Crystal record: V2Ta3W2C7 (R3m)

This crystal was derived from V2Ta3Nb2C7 (R3m; itself made from TaC by substitution) by replacing Nb by W.

r2SCAN: meta-GGA DFT (VASP), gave the structure
SevenNet-l3i5: machine-learned potential, relaxed for itself

Computing times, on virtual CPUs of a shared Intel Xeon server
Method | k-points | One run
r2SCAN (VASP) | 11×11×11 | not given
SevenNet-l3i5 | n/a | 1 s on 1 CPU
PBEsol+DMFT (w2dynamics) | 12×12×12 | 15 min on 16 CPUs
One run is the wall time to compute the 14-atom cell from scratch, at fixed geometry with those k-points, plus any analysis of its bands, orbitals and charges, which differs between methods. DMFT's k-points and times are for primitive cells, which can have fewer atoms, and one run covers its bands and all the iterations of its loop.

The formation energy's elemental references include diamond-cubic C. The density of states is a broadened average over interpolated bands, and can be 20% or more from the value at the Fermi level itself.

Trigonal, R3m (No. 160, hexagonal axes), with a = 3.088 Å, c = 52.660 Å
C 3a (0, 0, 0.6410), 3a (0, 0, 0.9267), 3a (0, 0, 0.2155), 3a (0, 0, 0.4998), 3a (0, 0, 0.7886), 3a (0, 0, 0.0723), 3a (0, 0, 0.3558)
V 3a (0, 0, 0.5718), 3a (0, 0, 0.1442)
W 3a (0, 0, 0.9993), 3a (0, 0, 0.2828)
Ta 3a (0, 0, 0.8573), 3a (0, 0, 0.4310), 3a (0, 0, 0.7141)

At 0 K, SevenNet-l3i5 finds a vibration that is very soft or unstable.

Method | Formation energy (eV/atom) | Volume per atom (Å³) | Density of states within 0.4 eV of E_F (states/eV per atom)
r2SCAN | −0.388 | 10.35 | 0.45
SevenNet-l3i5 | −0.346 | 10.43 | n/a

It has no band gap in r2SCAN, and the states at the Fermi level are mainly V d, W d and Ta d. Dynamical mean-field theory (PBEsol+DMFT in w2dynamics; U = 4.9 eV and J = 0.64 eV on V d) describes the paramagnet at 600 K. Such results depend on U and J. The paramagnet is a Fermi liquid. It has a mass enhancement of 1.1 and no large unscreened d moment.